Relaxed structures: Sc2Co2Si

One point defect at a time was put into Sc2Co2Si: Si vacancy; Sc vacancy; Co vacancy. The perfect cell has 35 atoms. Its lattice was held, and the atoms relaxed.

Sc2Co2Si (C2/m), relaxed in r2SCAN:
{"group": "C2/m", "cell": {"a": 6.333, "b": 7.826, "c": 3.757, "beta": 126.38}, "sites": [["Co", "4i", 0.2368, 0.5, 0.7371], ["Sc", "4g", 0, 0.2995, 0], ["Si", "2c", 0, 0, 0.5]]}

Sc2Co2Si (C2/m), relaxed in PBEsol:
{"group": "C2/m", "cell": {"a": 6.299, "b": 7.743, "c": 3.751, "beta": 126.55}, "sites": [["Co", "4i", 0.2344, 0.5, 0.7341], ["Sc", "4g", 0, 0.2981, 0], ["Si", "2c", 0, 0, 0.5]]}

A neutral Si vacancy in Sc2Co2Si (C2/m), 35-atom cell, relaxed in r2SCAN:
{"group": "C2/m", "cell": {"a": 15.751, "b": 7.826, "c": 9.08, "beta": 110.37}, "sites": [["Co", "4i", 0.0047, 0.5, 0.2421], ["Co", "4i", 0.0676, 0, 0.4646], ["Co", "4i", 0.075, 0, 0.9624], ["Co", "4i", 0.1409, 0.5, 0.1821], ["Co", "4i", 0.1495, 0.5, 0.6794], ["Co", "4i", 0.2098, 0, 0.8963], ["Co", "4i", 0.2187, 0, 0.3938], ["Sc", "4g", 0, 0.301, 0], ["Sc", "8j", 0.0702, 0.2028, 0.7124], ["Sc", "8j", 0.1439, 0.2995, 0.4277], ["Sc", "8j", 0.2159, 0.1992, 0.1442], ["Si", "4i", 0.072, 0, 0.214], ["Si", "4i", 0.1431, 0.5, 0.9291], ["Si", "4i", 0.2132, 0, 0.6437]]}

A neutral Si vacancy in Sc2Co2Si (C2/m), 35-atom cell, relaxed in PBEsol:
{"group": "C2/m", "cell": {"a": 15.636, "b": 7.743, "c": 9.05, "beta": 110.11}, "sites": [["Co", "4i", 0.0051, 0.5, 0.2437], ["Co", "4i", 0.0669, 0, 0.4649], ["Co", "4i", 0.0755, 0, 0.9617], ["Co", "4i", 0.1401, 0.5, 0.1826], ["Co", "4i", 0.1486, 0.5, 0.6777], ["Co", "4i", 0.2091, 0, 0.8961], ["Co", "4i", 0.2196, 0, 0.3935], ["Sc", "4g", 0, 0.2996, 0], ["Sc", "8j", 0.0701, 0.2042, 0.7122], ["Sc", "8j", 0.1438, 0.2984, 0.4278], ["Sc", "8j", 0.2159, 0.2008, 0.1442], ["Si", "4i", 0.0722, 0, 0.2139], ["Si", "4i", 0.143, 0.5, 0.9292], ["Si", "4i", 0.2132, 0, 0.6435]]}

A neutral Sc vacancy in Sc2Co2Si (C2/m), 35-atom cell, relaxed in r2SCAN:
{"group": "C2", "cell": {"a": 15.751, "b": 7.826, "c": 9.08, "beta": 110.37}, "sites": [["Co", "4c", 0.0034, 0.504, 0.2526], ["Co", "4c", 0.0663, 0.0052, 0.4683], ["Co", "4c", 0.0705, 0.9811, 0.9657], ["Co", "4c", 0.1412, 0.5043, 0.1835], ["Co", "4c", 0.148, 0.5021, 0.6766], ["Co", "4c", 0.2113, 0.0016, 0.893], ["Co", "4c", 0.2175, 0.0053, 0.391], ["Sc", "2a", 0, 0.6838, 0], ["Sc", "4c", 0.0698, 0.2033, 0.7333], ["Sc", "4c", 0.0743, 0.8009, 0.7193], ["Sc", "4c", 0.1419, 0.6981, 0.4268], ["Sc", "4c", 0.1431, 0.2996, 0.4378], ["Sc", "4c", 0.2023, 0.2034, 0.136], ["Sc", "4c", 0.2135, 0.8019, 0.1392], ["Si", "2b", 0, 0.4983, 0.5], ["Si", "4c", 0.0716, 0.9934, 0.2183], ["Si", "4c", 0.1448, 0.5064, 0.928], ["Si", "4c", 0.2141, 0.9994, 0.6426]]}

A neutral Sc vacancy in Sc2Co2Si (C2/m), 35-atom cell, relaxed in PBEsol:
{"group": "C2", "cell": {"a": 15.636, "b": 7.743, "c": 9.05, "beta": 110.11}, "sites": [["Co", "4c", 0.0042, 0.5028, 0.2511], ["Co", "4c", 0.0659, 0.0054, 0.4676], ["Co", "4c", 0.072, 0.9823, 0.9647], ["Co", "4c", 0.1397, 0.5031, 0.183], ["Co", "4c", 0.1485, 0.5027, 0.6766], ["Co", "4c", 0.2099, 0, 0.8942], ["Co", "4c", 0.2179, 0.0055, 0.3902], ["Sc", "2a", 0, 0.6872, 0], ["Sc", "4c", 0.0695, 0.2046, 0.7317], ["Sc", "4c", 0.0737, 0.7992, 0.7173], ["Sc", "4c", 0.142, 0.6999, 0.4269], ["Sc", "4c", 0.1434, 0.2985, 0.4374], ["Sc", "4c", 0.2029, 0.2051, 0.136], ["Sc", "4c", 0.2141, 0.7998, 0.1407], ["Si", "2b", 0, 0.4979, 0.5], ["Si", "4c", 0.0714, 0.9937, 0.2168], ["Si", "4c", 0.1447, 0.5064, 0.9282], ["Si", "4c", 0.2142, 0.9995, 0.6431]]}

A neutral Co vacancy in Sc2Co2Si (C2/m), 35-atom cell, relaxed in r2SCAN:
34
Lattice="0 0 -7.826 1.8783 7.6483 3.913 7.513 -5.0989 0" pbc="T T T"
Sc 5.644 -2.534 -6.244
Sc 3.718 0.012 -5.499
Sc 7.503 0.001 -5.471
Si 7.507 -2.534 -3.913
Co 1.864 -1.217 -3.913
Co 5.591 -1.202 -3.913
Co 1.86 1.22 -3.913
Co 5.556 1.17 -3.913
Si 7.492 2.455 -3.913
Si 3.763 2.584 -3.913
Co 1.887 3.895 -3.913
Co 5.719 3.877 -3.913
Co 1.891 6.298 -3.913
Sc 7.503 0.001 -2.354
Sc 3.718 0.012 -2.327
Sc 3.776 5.089 -2.35
Sc 5.644 -2.534 -1.582
Sc 1.861 2.582 -1.561
Sc 5.652 2.552 -1.579
Sc 1.893 7.622 -1.577
Co 3.85 -1.374 0
Co 7.478 -1.266 0
Si 1.917 -0.089 0
Si 5.623 0.08 0
Co 3.691 1.345 0
Co 7.551 1.365 0
Co 3.75 3.748 0
Co 7.543 3.759 0
Si 1.884 5.086 0
Si 5.628 5.082 0
Sc 1.861 2.582 1.561
Sc 5.652 2.552 1.579
Sc 1.893 7.622 1.577
Sc 3.776 5.089 2.35

A neutral Co vacancy in Sc2Co2Si (C2/m), 35-atom cell, relaxed in PBEsol:
34
Lattice="0 0 -7.7431 1.8757 7.5896 3.8715 7.5029 -5.0597 0" pbc="T T T"
Sc 5.634 -2.513 -6.17
Sc 3.717 0.012 -5.45
Sc 7.497 0.003 -5.426
Si 7.497 -2.516 -3.872
Co 1.862 -1.188 -3.872
Co 5.591 -1.185 -3.872
Co 1.857 1.194 -3.872
Co 5.565 1.157 -3.872
Si 7.491 2.458 -3.872
Si 3.757 2.555 -3.872
Co 1.883 3.868 -3.872
Co 5.693 3.863 -3.872
Co 1.888 6.228 -3.872
Sc 3.717 0.012 -2.293
Sc 7.497 0.003 -2.317
Sc 3.766 5.054 -2.312
Sc 5.634 -2.513 -1.573
Sc 5.648 2.533 -1.573
Sc 1.862 2.557 -1.557
Sc 1.884 7.575 -1.582
Co 3.824 -1.369 0
Co 7.479 -1.299 0
Si 1.902 -0.068 0
Si 5.618 0.061 0
Co 3.698 1.349 0
Co 7.536 1.354 0
Co 3.749 3.708 0
Co 7.528 3.718 0
Si 5.62 5.049 0
Si 1.884 5.051 0
Sc 5.648 2.533 1.573
Sc 1.862 2.557 1.557
Sc 1.884 7.575 1.582
Sc 3.766 5.054 2.312
